Relaxed structures: Au2Ag

In Au2Ag, every Ag atom was replaced by Cu or Cd. Each began in the structure of Au2Ag, and the atoms and the lattice relaxed within its symmetry.

Au2Ag (Immm), relaxed in r2SCAN (VASP):
{"group": "Immm", "cell": {"a": 2.903, "b": 4.138, "c": 8.719}, "sites": [["Ag", "2a", 0, 0, 0], ["Au", "4i", 0, 0, 0.3339]]}

Au2Ag (Immm), relaxed in BEEF-vdW (VASP):
{"group": "Immm", "cell": {"a": 2.978, "b": 4.202, "c": 8.916}, "sites": [["Ag", "2a", 0, 0, 0], ["Au", "4i", 0, 0, 0.3339]]}

Au2Ag (Immm), relaxed in LDA (GPAW):
{"group": "Immm", "cell": {"a": 2.859, "b": 4.056, "c": 8.577}, "sites": [["Ag", "2a", 0, 0, 0], ["Au", "4i", 0, 0, 0.3343]]}

Au2Ag (Immm), relaxed in optB88-vdW (SIESTA):
{"group": "Immm", "cell": {"a": 2.955, "b": 4.183, "c": 8.862}, "sites": [["Ag", "2a", 0, 0, 0], ["Au", "4i", 0, 0, 0.334]]}

Au2Cu (I4/mmm), relaxed in r2SCAN (VASP):
{"group": "I4/mmm", "cell": {"a": 2.889, "c": 11.199}, "sites": [["Au", "4e", 0, 0, 0.3456], ["Cu", "2a", 0, 0, 0]]}

Au2Cu (I4/mmm), relaxed in PBEsol (VASP):
{"group": "I4/mmm", "cell": {"a": 2.853, "c": 11.164}, "sites": [["Au", "4e", 0, 0, 0.3446], ["Cu", "2a", 0, 0, 0]]}

Au2Cu (I4/mmm), relaxed in LDA (GPAW):
{"group": "I4/mmm", "cell": {"a": 2.854, "c": 11.019}, "sites": [["Au", "4e", 0, 0, 0.3454], ["Cu", "2a", 0, 0, 0]]}

Au2Cu (I4/mmm), relaxed in optB88-vdW (SIESTA) (doubtful: it relaxed to a cell whose proportions differ from the given one's by over 8%):
{"group": "I4/mmm", "cell": {"a": 3.017, "c": 10.733}, "sites": [["Au", "4e", 0, 0, 0.3461], ["Cu", "2a", 0, 0, 0]]}

Au2Cd (Immm), relaxed in r2SCAN (VASP) (doubtful: two programs disagree under PBEsol):
{"group": "Immm", "cell": {"a": 3.076, "b": 4.016, "c": 8.925}, "sites": [["Au", "4i", 0, 0, 0.334], ["Cd", "2a", 0, 0, 0]]}

Au2Cd (Immm), relaxed in PBEsol (VASP) (doubtful: two programs disagree under PBEsol):
{"group": "Immm", "cell": {"a": 3.009, "b": 4.008, "c": 8.843}, "sites": [["Au", "4i", 0, 0, 0.3335], ["Cd", "2a", 0, 0, 0]]}

Au2Cd (Immm), relaxed in BEEF-vdW (VASP):
{"group": "Immm", "cell": {"a": 3.144, "b": 4.096, "c": 9.116}, "sites": [["Au", "4i", 0, 0, 0.3339], ["Cd", "2a", 0, 0, 0]]}

Au2Cd (Immm), relaxed in LDA (GPAW):
{"group": "Immm", "cell": {"a": 2.992, "b": 3.953, "c": 8.795}, "sites": [["Au", "4i", 0, 0, 0.3346], ["Cd", "2a", 0, 0, 0]]}

Au2Cd (Immm), relaxed in optB88-vdW (SIESTA):
{"group": "Immm", "cell": {"a": 3.137, "b": 3.989, "c": 9.144}, "sites": [["Au", "4i", 0, 0, 0.334], ["Cd", "2a", 0, 0, 0]]}

Au2Cu (Immm), held on the lattice of Au2Ag, relaxed in r2SCAN (VASP):
{"group": "Immm", "cell": {"a": 2.903, "b": 4.139, "c": 8.719}, "sites": [["Au", "4i", 0, 0, 0.3386], ["Cu", "2a", 0, 0, 0]]}

Au2Cu (Immm), held on the lattice of Au2Ag, relaxed in PBEsol (VASP):
{"group": "Immm", "cell": {"a": 2.871, "b": 4.088, "c": 8.605}, "sites": [["Au", "4i", 0, 0, 0.3377], ["Cu", "2a", 0, 0, 0]]}

Au2Cu (Immm), held on the lattice of Au2Ag, relaxed in LDA (GPAW):
{"group": "Immm", "cell": {"a": 2.859, "b": 4.056, "c": 8.576}, "sites": [["Au", "4i", 0, 0, 0.3381], ["Cu", "2a", 0, 0, 0]]}

Au2Cu (Immm), held on the lattice of Au2Ag, relaxed in optB88-vdW (SIESTA):
{"group": "Immm", "cell": {"a": 2.954, "b": 4.184, "c": 8.861}, "sites": [["Au", "4i", 0, 0, 0.3387], ["Cu", "2a", 0, 0, 0]]}
